Relaxed structures: MgTiO3

One point defect at a time was put into a sheet of MgTiO3: O vacancy; Mg-on-Ti antisite; Ti-on-Mg antisite. The perfect cell has 30 atoms. Its lattice was held, and the atoms relaxed.

A sheet of MgTiO3, relaxed in r2SCAN:
30
Lattice="0 8.9195 0 -7.7245 -4.4597 0 0 0 17.127" pbc="T T F"
Mg -5.15 -2.973 7.049
Mg -2.575 1.487 7.049
Mg 0 5.946 7.049
O -6.078 -1.363 7.494
O -3.505 -0.122 7.494
O -5.866 1.485 7.494
O -0.716 1.485 7.494
O -3.503 3.097 7.494
O -6.08 4.337 7.494
O -0.93 4.337 7.494
O -3.291 5.945 7.494
O -0.928 7.557 7.494
Ti -5.15 0 8.449
Ti 0 0 8.449
Ti -2.575 4.46 8.449
Ti -2.575 -1.487 8.678
Ti -5.15 2.973 8.678
Ti 0 2.973 8.678
O -7.008 -2.972 9.633
O -4.219 -1.364 9.633
O -6.796 -0.124 9.633
O -1.647 -0.124 9.633
O -4.433 1.488 9.633
O -6.794 3.095 9.633
O -1.644 3.095 9.633
O -4.222 4.336 9.633
O -1.859 5.948 9.633
Mg -5.15 -2.973 10.078
Mg -2.575 1.487 10.078
Mg 0 5.946 10.078

A neutral O vacancy in a sheet of MgTiO3, 30-atom cell, relaxed in r2SCAN:
29
Lattice="0 8.9195 0 -7.7245 -4.4597 0 0 0 17.127" pbc="T T F"
Mg -5.18 5.894 6.859
Mg -2.523 1.576 7.193
O -5.993 -1.357 7.303
O -3.328 6.024 7.303
O -3.473 -0.069 7.397
O -5.835 1.566 7.432
O -0.876 7.623 7.432
O -0.662 1.494 7.503
O -3.525 3.147 7.503
O -1.046 4.134 7.573
O -6.055 4.378 7.57
Mg -0.045 5.868 7.692
Ti -7.468 -1.518 8.327
Ti -2.73 4.666 8.327
Ti -2.457 -1.341 8.424
Ti -5.082 0.175 8.424
Ti -7.703 -4.433 8.627
Ti -5.137 3.006 8.627
O -6.891 0.029 9.37
O -1.679 5.94 9.37
O -6.965 -2.847 9.613
O -4.16 -1.259 9.648
O -1.68 -0.098 9.615
O -4.395 1.469 9.615
O -6.823 3.048 9.63
O -4.132 4.437 9.613
Mg -5.09 -2.869 10.116
Mg -7.719 1.495 10.421
Mg -3.297 0.235 10.743

A neutral O vacancy in a sheet of MgTiO3, 30-atom cell, relaxed in PBEsol:
29
Lattice="0 8.9047 0 -7.7117 -4.4524 0 0 0 17.127" pbc="T T F"
Mg -5.17 5.886 6.839
O -5.978 -1.346 7.298
Mg -2.521 1.57 7.267
O -3.318 6.023 7.298
O -3.478 -0.088 7.391
O -5.826 1.565 7.435
O -0.873 7.609 7.435
O -0.638 1.488 7.485
O -3.533 3.159 7.485
O -1.057 4.105 7.604
O -6.045 4.371 7.561
Mg -0.051 5.849 7.733
Ti -7.448 -1.521 8.331
Ti -2.734 4.662 8.331
Ti -2.454 -1.345 8.416
Ti -5.079 0.171 8.416
Ti -7.688 -4.427 8.617
Ti -5.131 3.001 8.617
O -6.872 0.027 9.374
O -1.681 5.935 9.374
O -6.971 -2.845 9.621
O -1.676 -0.078 9.595
O -4.37 1.478 9.595
O -6.809 3.048 9.624
O -4.12 4.413 9.621
O -4.15 -1.252 9.659
Mg -5.086 -2.872 10.073
Mg -7.704 1.498 10.453
Mg -3.287 0.243 10.723

A neutral Mg-on-Ti antisite in a sheet of MgTiO3, 30-atom cell, spin-polarized, relaxed in r2SCAN:
30
Lattice="0 8.9195 0 -7.7245 -4.4597 0 0 0 17.127" pbc="T T F"
Mg -5.215 -2.958 7.054
Mg -7.705 1.422 7.054
Mg -2.529 1.536 7.054
O -5.963 -1.249 7.328
O -0.675 1.329 7.328
O -1.087 4.38 7.328
O -3.44 -0.063 7.547
O -3.375 5.972 7.547
O -0.91 7.471 7.547
O -5.884 1.559 7.615
O -3.558 3.044 7.615
O -6.007 4.316 7.615
Mg 0 2.973 8.356
Ti -5.161 -0.064 8.486
Ti -0.049 0.042 8.486
Ti -2.514 4.482 8.486
Ti -2.575 -1.487 8.554
Ti -5.15 2.973 8.956
O -6.858 -3 9.462
O -6.848 0.021 9.462
O -1.744 2.979 9.462
O -4.221 -1.308 9.648
O -1.597 -0.15 9.648
O -1.907 5.918 9.648
O -4.461 1.463 9.781
O -6.802 3.132 9.781
O -4.186 4.324 9.781
Mg -2.601 1.401 10.093
Mg -5.063 5.966 10.093
Mg -0.061 6.012 10.093

A neutral Mg-on-Ti antisite in a sheet of MgTiO3, 30-atom cell, spin-polarized, relaxed in PBEsol:
30
Lattice="0 8.9047 0 -7.7117 -4.4524 0 0 0 17.127" pbc="T T F"
Mg -5.239 -2.964 7.072
Mg -7.666 1.397 7.072
Mg -2.518 1.567 7.072
O -5.952 -1.231 7.331
O -0.661 1.318 7.331
O -1.099 4.366 7.331
O -3.419 -0.05 7.56
O -5.832 1.565 7.589
O -3.58 3.072 7.589
O -6.011 4.269 7.589
O -3.388 5.969 7.56
O -0.905 7.438 7.56
Mg 0 2.968 8.373
Ti -2.571 -1.484 8.522
Ti -5.154 -0.052 8.507
Ti -0.039 0.038 8.507
Ti -2.519 4.467 8.507
Ti -5.141 2.968 8.93
O -6.827 -3 9.451
O -6.841 0.04 9.451
O -1.755 2.96 9.451
O -4.202 -1.272 9.663
O -1.571 -0.178 9.663
O -1.939 5.902 9.663
O -4.465 1.463 9.776
O -6.783 3.136 9.776
O -4.175 4.306 9.776
Mg -2.602 1.369 10.078
Mg -5.025 5.967 10.078
Mg -0.084 6.021 10.078

A neutral Ti-on-Mg antisite in a sheet of MgTiO3, 30-atom cell, spin-polarized, relaxed in r2SCAN:
30
Lattice="0 8.9195 0 -7.7245 -4.4597 0 0 0 17.127" pbc="T T F"
Mg 0 5.946 7.012
Mg -2.575 1.487 7.087
Mg -5.15 -2.973 7.176
O -5.862 1.487 7.438
O -0.931 4.333 7.438
O -0.931 7.559 7.438
O -6.094 -1.337 7.48
O -3.507 -0.128 7.524
O -0.711 1.486 7.524
O -3.507 3.101 7.524
O -6.095 4.31 7.48
O -3.261 5.946 7.48
Ti -5.174 0.03 8.524
Ti -5.177 2.941 8.534
Ti -0.014 3.013 8.534
Ti -2.536 4.466 8.524
Ti -2.534 7.425 8.534
Ti -0.014 8.883 8.524
O -6.806 -0.105 9.612
O -1.648 -0.118 9.625
O -4.428 1.487 9.625
O -6.806 3.078 9.612
O -1.648 3.092 9.625
O -1.838 5.946 9.612
O -6.906 -2.973 9.655
O -4.271 -1.453 9.655
O -4.272 4.425 9.655
Mg -2.575 1.487 10.112
Mg 0 5.946 10.132
Ti -5.15 -2.973 10.211

A neutral Ti-on-Mg antisite in a sheet of MgTiO3, 30-atom cell, spin-polarized, relaxed in PBEsol:
30
Lattice="0 8.9047 0 -7.7117 -4.4524 0 0 0 17.127" pbc="T T F"
Mg 0 5.936 7.026
Mg -2.571 1.484 7.097
Mg -5.141 -2.968 7.23
O -5.842 1.484 7.434
O -0.935 4.317 7.434
O -0.935 7.556 7.434
O -6.094 -1.318 7.472
O -3.505 -0.135 7.527
O -0.701 1.484 7.527
O -3.505 3.103 7.527
O -6.094 4.287 7.472
O -3.236 5.936 7.472
Ti -5.168 0.03 8.522
Ti -5.171 2.936 8.533
Ti -0.013 3.01 8.533
Ti -2.531 4.461 8.522
Ti -2.528 7.411 8.533
Ti -0.012 8.866 8.522
O -6.89 -2.967 9.644
O -4.266 -1.454 9.644
O -6.79 -0.112 9.616
O -1.641 -0.126 9.625
O -4.43 1.484 9.625
O -6.791 3.08 9.616
O -1.641 3.095 9.625
O -4.268 4.422 9.644
O -1.843 5.936 9.616
Mg -2.571 1.484 10.102
Mg 0 5.936 10.131
Ti -5.141 -2.968 10.2
